Computed properties of Pb2TeO5 (C2/m)

This crystal was derived from Pb2SO5 (C2/m) by replacing S by Te.

We optimised the atoms and lattice with plane-wave r2SCAN in VASP, keeping the symmetry. We then ran the hybrid PBE0@PBE (GPAW) on the result. For comparison we relaxed it with PBEsol (VASP).

Computing times, on virtual CPUs of a shared server
Method | k-points | One run
r2SCAN (VASP) | 5×5×4 | not given
r2SCAN (GPAW) | 5×5×4 | 76 min on 8 CPUs
PBEsol (VASP) | 5×5×4 | not given
LAK (VASP) | 5×5×4 | not given
PBE0@PBE (GPAW) | 3×3×2 | 6.8 min on 6 CPUs
One run is the wall time to compute the 16-atom cell from scratch, at fixed geometry with those k-points, plus any analysis of its bands, orbitals and charges, which differs between methods.

The PBE0@PBE k-mesh misses a band edge, which was reached by a step of 0.17 eV along the r2SCAN bands. Spin-orbit coupling is left out of the properties listed below, though the crystal holds Pb and Te. In r2SCAN, the conduction edge lies off the points of symmetry and was only roughly located, which at times puts the electron mass 10% or more off.

data_Pb2TeO5
_symmetry_space_group_name_H-M 'C2/m'
_symmetry_Int_Tables_number 12
_cell_length_a 14.124
_cell_length_b 5.845
_cell_length_c 7.377
_cell_angle_alpha 90
_cell_angle_beta 112.6
_cell_angle_gamma 90
loop_
_atom_site_label
_atom_site_fract_x
_atom_site_fract_y
_atom_site_fract_z
O1 0 0.2549 0
O2 0.2967 0 0.6604
O3 0.3515 0.2536 0.2118
O4 0.0765 0 0.3941
Te1 0.1658 0 0.6518
Pb1 0.51 0 0.2534
Pb2 0.1374 0 0.1101

At 0 K, the machine-learned potential SevenNet-l3i5 finds it unstable, with imaginary vibration at the zone centre (down to 40i cm⁻¹).

Property | Method and value
Band gap (eV) | r2SCAN gives 1.98, PBE0@PBE gives 3.44, PBEsol gives 1.27
Formation energy (eV/atom) | r2SCAN gives −1.180, PBEsol gives −1.073
Volume per atom (Å³) | r2SCAN gives 17.57, PBEsol gives 17.23
Harmonic-mean electron mass (m_e) | r2SCAN gives 0.603, PBEsol gives 0.635

In r2SCAN the gap is indirect; the valence edge is mainly O p and Pb s; the conduction edge is mainly O p and Te s. Local-orbital PBE in the program CP2K disagrees on the volume per atom, giving 18.86 Å³.